Relaxed structures: TiBiFe2O6

In TiBiFe2O6, one Fe atom in 8 (6-fold site) was replaced by Co or Pb. All runs used one cell of 40 atoms, in which the atoms and the lattice relaxed.

Co substituting for Fe (6-fold site) in TiBiFe2O6 (R3), 1 in 8, spin-polarized, not the ground state, relaxed in PBEsol:
{"group": "R3", "cell": {"a": 10.555, "c": 14.22}, "sites": [["Bi", "3a", 0, 0, 0.4991], ["Bi", "9b", 0.0108, 0.5029, 0.4999], ["Co", "3a", 0, 0, 0.7808], ["Fe", "3a", 0, 0, 0.2789], ["Fe", "9b", 0.0018, 0.501, 0.7758], ["Fe", "9b", 0.0056, 0.5067, 0.2824], ["O", "9b", 0.0011, 0.3304, 0.7127], ["O", "9b", 0.0036, 0.8373, 0.3787], ["O", "9b", 0.0338, 0.1802, 0.2221], ["O", "9b", 0.0419, 0.6869, 0.2192], ["O", "9b", 0.1387, 0.458, 0.22], ["O", "9b", 0.1559, 0.0387, 0.8904], ["O", "9b", 0.1621, 0.6671, 0.3748], ["O", "9b", 0.166, 0.1635, 0.0488], ["Ti", "3a", 0, 0, 0.9896], ["Ti", "9b", 0.0009, 0.4996, 0.9873]]}

Pb substituting for Fe (6-fold site) in TiBiFe2O6 (R3), 1 in 8, spin-polarized, not the ground state, relaxed in PBEsol:
{"group": "R3", "cell": {"a": 10.73, "c": 14.675}, "sites": [["Bi", "3a", 0, 0, 0.501], ["Bi", "9b", 0.1491, 0.3359, 0.8245], ["Fe", "3a", 0, 0, 0.2897], ["Fe", "9b", 0.1326, 0.7927, 0.6089], ["Fe", "9b", 0.1394, 0.801, 0.0891], ["O", "9b", 0.0097, 0.1909, 0.5931], ["O", "9b", 0.0131, 0.8575, 0.3823], ["O", "9b", 0.0192, 0.172, 0.233], ["O", "9b", 0.0279, 0.3511, 0.0638], ["O", "9b", 0.0553, 0.7112, 0.2093], ["O", "9b", 0.1163, 0.6778, 0.3765], ["O", "9b", 0.1611, 0.0338, 0.8888], ["O", "9b", 0.1627, 0.1544, 0.0395], ["Pb", "3a", 0, 0, 0.7421], ["Ti", "3a", 0, 0, 0.974], ["Ti", "9b", 0.0078, 0.4866, 0.9839]]}
